Relaxed structures: CoSn2

A uniaxial stress strained CoSn2 along [110]. Positive strain is tensile. The atoms and the rest of the lattice relaxed, so that the only stress is the imposed one.

CoSn2 (I4/mcm), -3% uniaxial strain along [110], relaxed in r2SCAN (our DFT code):
{"group": "Fmmm", "cell": {"a": 5.475, "b": 8.659, "c": 8.99}, "sites": [["Co", "8f", 0.25, 0.25, 0.25], ["Sn", "8h", 0, 0.168, 0.5], ["Sn", "8i", 0, 0, 0.1666]]}

CoSn2 (I4/mcm), -3% uniaxial strain along [110], relaxed in PBEsol (our DFT code):
{"group": "Fmmm", "cell": {"a": 5.45, "b": 8.614, "c": 8.942}, "sites": [["Co", "8f", 0.25, 0.25, 0.25], ["Sn", "8h", 0, 0.1676, 0.5], ["Sn", "8i", 0, 0, 0.1661]]}

CoSn2 (I4/mcm), -3% uniaxial strain along [110], relaxed in SG4 (VASP):
{"group": "Fmmm", "cell": {"a": 5.437, "b": 8.61, "c": 8.935}, "sites": [["Co", "8f", 0.25, 0.25, 0.25], ["Sn", "8h", 0, 0.1675, 0.5], ["Sn", "8i", 0, 0, 0.1661]]}

CoSn2 (I4/mcm), -3% uniaxial strain along [110], relaxed in HSE06 (our DFT code):
{"group": "Fmmm", "cell": {"a": 5.444, "b": 8.597, "c": 8.942}, "sites": [["Co", "8f", 0.25, 0.25, 0.25], ["Sn", "8h", 0, 0.1686, 0.5], ["Sn", "8i", 0, 0, 0.1675]]}

CoSn2 (I4/mcm), -3% uniaxial strain along [110], relaxed in LDA (CP2K):
{"group": "Fmmm", "cell": {"a": 5.408, "b": 8.546, "c": 8.874}, "sites": [["Co", "8f", 0.25, 0.25, 0.25], ["Sn", "8h", 0, 0.1665, 0.5], ["Sn", "8i", 0, 0, 0.1652]]}

CoSn2 (I4/mcm), -1.5% uniaxial strain along [110], relaxed in r2SCAN (our DFT code):
{"group": "Fmmm", "cell": {"a": 5.447, "b": 8.793, "c": 8.958}, "sites": [["Co", "8f", 0.25, 0.25, 0.25], ["Sn", "8h", 0, 0.1673, 0.5], ["Sn", "8i", 0, 0, 0.1667]]}

CoSn2 (I4/mcm), -1.5% uniaxial strain along [110], relaxed in PBEsol (our DFT code):
{"group": "Fmmm", "cell": {"a": 5.421, "b": 8.748, "c": 8.91}, "sites": [["Co", "8f", 0.25, 0.25, 0.25], ["Sn", "8h", 0, 0.1668, 0.5], ["Sn", "8i", 0, 0, 0.1662]]}

CoSn2 (I4/mcm), -1.5% uniaxial strain along [110], relaxed in SG4 (VASP):
{"group": "Fmmm", "cell": {"a": 5.409, "b": 8.743, "c": 8.905}, "sites": [["Co", "8f", 0.25, 0.25, 0.25], ["Sn", "8h", 0, 0.1668, 0.5], ["Sn", "8i", 0, 0, 0.1662]]}

CoSn2 (I4/mcm), -1.5% uniaxial strain along [110], relaxed in HSE06 (our DFT code):
{"group": "Fmmm", "cell": {"a": 5.425, "b": 8.73, "c": 8.9}, "sites": [["Co", "8f", 0.25, 0.25, 0.25], ["Sn", "8h", 0, 0.1679, 0.5], ["Sn", "8i", 0, 0, 0.1674]]}

CoSn2 (I4/mcm), -1.5% uniaxial strain along [110], relaxed in LDA (CP2K):
{"group": "Fmmm", "cell": {"a": 5.38, "b": 8.679, "c": 8.841}, "sites": [["Co", "8f", 0.25, 0.25, 0.25], ["Sn", "8h", 0, 0.1659, 0.5], ["Sn", "8i", 0, 0, 0.1653]]}

CoSn2 (I4/mcm), +1.5% uniaxial strain along [110], relaxed in r2SCAN (our DFT code):
{"group": "Fmmm", "cell": {"a": 5.406, "b": 8.898, "c": 9.061}, "sites": [["Co", "8f", 0.25, 0.25, 0.25], ["Sn", "8h", 0, 0.167, 0], ["Sn", "8i", 0, 0, 0.3335]]}

CoSn2 (I4/mcm), +1.5% uniaxial strain along [110], relaxed in PBEsol (our DFT code):
{"group": "Fmmm", "cell": {"a": 5.378, "b": 8.853, "c": 9.014}, "sites": [["Co", "8f", 0.25, 0.25, 0.25], ["Sn", "8h", 0, 0.1665, 0], ["Sn", "8i", 0, 0, 0.334]]}

CoSn2 (I4/mcm), +1.5% uniaxial strain along [110], relaxed in SG4 (VASP):
{"group": "Fmmm", "cell": {"a": 5.366, "b": 8.849, "c": 9.009}, "sites": [["Co", "8f", 0.25, 0.25, 0.25], ["Sn", "8h", 0, 0.1664, 0], ["Sn", "8i", 0, 0, 0.334]]}

CoSn2 (I4/mcm), +1.5% uniaxial strain along [110], relaxed in HSE06 (our DFT code):
{"group": "Fmmm", "cell": {"a": 5.391, "b": 8.828, "c": 8.996}, "sites": [["Co", "8f", 0.25, 0.25, 0.25], ["Sn", "8h", 0, 0.1676, 0], ["Sn", "8i", 0, 0, 0.3328]]}

CoSn2 (I4/mcm), +1.5% uniaxial strain along [110], relaxed in LDA (CP2K):
{"group": "Fmmm", "cell": {"a": 5.337, "b": 8.782, "c": 8.943}, "sites": [["Co", "8f", 0.25, 0.25, 0.25], ["Sn", "8h", 0, 0.1657, 0], ["Sn", "8i", 0, 0, 0.3348]]}

CoSn2 (I4/mcm), +3% uniaxial strain along [110], relaxed in r2SCAN (our DFT code):
{"group": "Fmmm", "cell": {"a": 5.391, "b": 8.868, "c": 9.195}, "sites": [["Co", "8f", 0.25, 0.25, 0.25], ["Sn", "8h", 0, 0.1672, 0], ["Sn", "8i", 0, 0, 0.3336]]}

CoSn2 (I4/mcm), +3% uniaxial strain along [110], relaxed in PBEsol (our DFT code):
{"group": "Fmmm", "cell": {"a": 5.361, "b": 8.825, "c": 9.147}, "sites": [["Co", "8f", 0.25, 0.25, 0.25], ["Sn", "8h", 0, 0.1667, 0], ["Sn", "8i", 0, 0, 0.3342]]}

CoSn2 (I4/mcm), +3% uniaxial strain along [110], relaxed in SG4 (VASP):
{"group": "Fmmm", "cell": {"a": 5.35, "b": 8.822, "c": 9.142}, "sites": [["Co", "8f", 0.25, 0.25, 0.25], ["Sn", "8h", 0, 0.1666, 0], ["Sn", "8i", 0, 0, 0.3342]]}

CoSn2 (I4/mcm), +3% uniaxial strain along [110], relaxed in HSE06 (our DFT code):
{"group": "Fmmm", "cell": {"a": 5.377, "b": 8.791, "c": 9.129}, "sites": [["Co", "8f", 0.25, 0.25, 0.25], ["Sn", "8h", 0, 0.1678, 0], ["Sn", "8i", 0, 0, 0.3327]]}

CoSn2 (I4/mcm), +3% uniaxial strain along [110], relaxed in LDA (CP2K):
{"group": "Fmmm", "cell": {"a": 5.321, "b": 8.753, "c": 9.075}, "sites": [["Co", "8f", 0.25, 0.25, 0.25], ["Sn", "8h", 0, 0.1659, 0], ["Sn", "8i", 0, 0, 0.3348]]}

CoSn2 (I4/mcm), +3% uniaxial strain along [110], other dimensions held, relaxed in r2SCAN (our DFT code):
{"group": "Fmmm", "cell": {"a": 5.425, "b": 8.927, "c": 9.195}, "sites": [["Co", "8f", 0.25, 0.25, 0.25], ["Sn", "8h", 0, 0.1673, 0], ["Sn", "8i", 0, 0, 0.3333]]}

CoSn2 (I4/mcm), +3% uniaxial strain along [110], other dimensions held, relaxed in PBEsol (our DFT code):
{"group": "Fmmm", "cell": {"a": 5.398, "b": 8.881, "c": 9.147}, "sites": [["Co", "8f", 0.25, 0.25, 0.25], ["Sn", "8h", 0, 0.1668, 0], ["Sn", "8i", 0, 0, 0.3339]]}

CoSn2 (I4/mcm), +3% uniaxial strain along [110], other dimensions held, relaxed in SG4 (VASP):
{"group": "Fmmm", "cell": {"a": 5.386, "b": 8.876, "c": 9.142}, "sites": [["Co", "8f", 0.25, 0.25, 0.25], ["Sn", "8h", 0, 0.1667, 0], ["Sn", "8i", 0, 0, 0.3339]]}

CoSn2 (I4/mcm), +3% uniaxial strain along [110], other dimensions held, relaxed in HSE06 (our DFT code):
{"group": "Fmmm", "cell": {"a": 5.407, "b": 8.863, "c": 9.129}, "sites": [["Co", "8f", 0.25, 0.25, 0.25], ["Sn", "8h", 0, 0.1679, 0], ["Sn", "8i", 0, 0, 0.3325]]}

CoSn2 (I4/mcm), +3% uniaxial strain along [110], other dimensions held, relaxed in LDA (CP2K):
{"group": "Fmmm", "cell": {"a": 5.357, "b": 8.811, "c": 9.075}, "sites": [["Co", "8f", 0.25, 0.25, 0.25], ["Sn", "8h", 0, 0.1659, 0], ["Sn", "8i", 0, 0, 0.3346]]}
